Relaxed structures: In3S4

In In3S4, one In atom in 12 (6-fold site) was replaced by Mg, Ni or W. All runs used one cell of 28 atoms, in which the atoms and the lattice relaxed.

Mg substituting for In (6-fold site) in In3S4 (I41/amd), 1 in 12, relaxed in PBEsol:
{"group": "P2/m", "cell": {"a": 7.758, "b": 7.707, "c": 10.92, "beta": 90.43}, "sites": [["In", "1b", 0, 0.5, 0], ["In", "1e", 0.5, 0.5, 0], ["In", "1g", 0.5, 0, 0.5], ["In", "2m", 0.2495, 0, 0.8711], ["In", "2n", 0.2494, 0.5, 0.6217], ["In", "4o", 0.247, 0.2496, 0.2532], ["Mg", "1c", 0, 0, 0.5], ["S", "2m", 0.0174, 0, 0.2621], ["S", "2m", 0.481, 0, 0.2587], ["S", "2n", 0.0148, 0.5, 0.242], ["S", "2n", 0.4826, 0.5, 0.242], ["S", "4o", 0.2472, 0.2296, 0.4926], ["S", "4o", 0.2507, 0.2671, 0.0092]]}

Mg substituting for In (6-fold site) in In3S4 (I41/amd), 1 in 12, relaxed in r2SCAN:
{"group": "P2/m", "cell": {"a": 7.8, "b": 7.743, "c": 10.978, "beta": 90.45}, "sites": [["In", "1b", 0, 0.5, 0], ["In", "1e", 0.5, 0.5, 0], ["In", "1g", 0.5, 0, 0.5], ["In", "2m", 0.25, 0, 0.8708], ["In", "2n", 0.2494, 0.5, 0.6223], ["In", "4o", 0.2467, 0.2494, 0.2536], ["Mg", "1c", 0, 0, 0.5], ["S", "2m", 0.0174, 0, 0.262], ["S", "2m", 0.4808, 0, 0.2591], ["S", "2n", 0.014, 0.5, 0.2425], ["S", "2n", 0.4834, 0.5, 0.2424], ["S", "4o", 0.2474, 0.2309, 0.4933], ["S", "4o", 0.2509, 0.2672, 0.0094]]}

Ni substituting for In (6-fold site) in In3S4 (I41/amd), 1 in 12, spin-polarized, relaxed in PBEsol:
{"group": "P2/m", "cell": {"a": 7.425, "b": 7.698, "c": 10.957, "beta": 93.48}, "sites": [["In", "1b", 0, 0.5, 0], ["In", "1c", 0, 0, 0.5], ["In", "1e", 0.5, 0.5, 0], ["In", "2m", 0.269, 0, 0.8759], ["In", "2n", 0.1832, 0.5, 0.5815], ["In", "4o", 0.2717, 0.2539, 0.2575], ["Ni", "1g", 0.5, 0, 0.5], ["S", "2m", 0.0184, 0, 0.2547], ["S", "2m", 0.4995, 0, 0.2788], ["S", "2n", 0.0296, 0.5, 0.2356], ["S", "2n", 0.4829, 0.5, 0.7533], ["S", "4o", 0.2536, 0.2623, 0.0147], ["S", "4o", 0.278, 0.208, 0.4914]]}

Ni substituting for In (6-fold site) in In3S4 (I41/amd), 1 in 12, spin-polarized, relaxed in r2SCAN (doubtful):
{"group": "P2/m", "cell": {"a": 7.566, "b": 7.787, "c": 10.906, "beta": 92.71}, "sites": [["In", "1b", 0, 0.5, 0], ["In", "1c", 0, 0, 0.5], ["In", "1e", 0.5, 0.5, 0], ["In", "2m", 0.2569, 0, 0.8732], ["In", "2n", 0.1673, 0.5, 0.5744], ["In", "4o", 0.2739, 0.2558, 0.2559], ["Ni", "1g", 0.5, 0, 0.5], ["S", "2m", 0.0229, 0, 0.2547], ["S", "2m", 0.4963, 0, 0.2701], ["S", "2n", 0.0318, 0.5, 0.2334], ["S", "2n", 0.4878, 0.5, 0.7548], ["S", "4o", 0.2538, 0.2616, 0.0104], ["S", "4o", 0.2726, 0.211, 0.4911]]}

W substituting for In (6-fold site) in In3S4 (I41/amd), 1 in 12, relaxed in PBEsol:
{"group": "P2/m", "cell": {"a": 7.749, "b": 7.648, "c": 10.953, "beta": 90.95}, "sites": [["In", "1b", 0, 0.5, 0], ["In", "1e", 0.5, 0.5, 0], ["In", "1g", 0.5, 0, 0.5], ["In", "2m", 0.2368, 0, 0.8655], ["In", "2n", 0.2373, 0.5, 0.6176], ["In", "4o", 0.2543, 0.2496, 0.2518], ["S", "2m", 0.0214, 0, 0.2823], ["S", "2m", 0.4915, 0, 0.2524], ["S", "2n", 0.0142, 0.5, 0.2387], ["S", "2n", 0.4904, 0.5, 0.2424], ["S", "4o", 0.2263, 0.2142, 0.4915], ["S", "4o", 0.2484, 0.266, 0.0084], ["W", "1c", 0, 0, 0.5]]}

W substituting for In (6-fold site) in In3S4 (I41/amd), 1 in 12, relaxed in r2SCAN:
{"group": "P2/m", "cell": {"a": 7.78, "b": 7.702, "c": 10.994, "beta": 90.72}, "sites": [["In", "1b", 0, 0.5, 0], ["In", "1e", 0.5, 0.5, 0], ["In", "1g", 0.5, 0, 0.5], ["In", "2m", 0.2368, 0, 0.8662], ["In", "2n", 0.239, 0.5, 0.6169], ["In", "4o", 0.2532, 0.2494, 0.2522], ["S", "2m", 0.0208, 0, 0.281], ["S", "2m", 0.4914, 0, 0.2516], ["S", "2n", 0.0132, 0.5, 0.239], ["S", "2n", 0.4898, 0.5, 0.2431], ["S", "4o", 0.2272, 0.2148, 0.4917], ["S", "4o", 0.2483, 0.2659, 0.0079], ["W", "1c", 0, 0, 0.5]]}
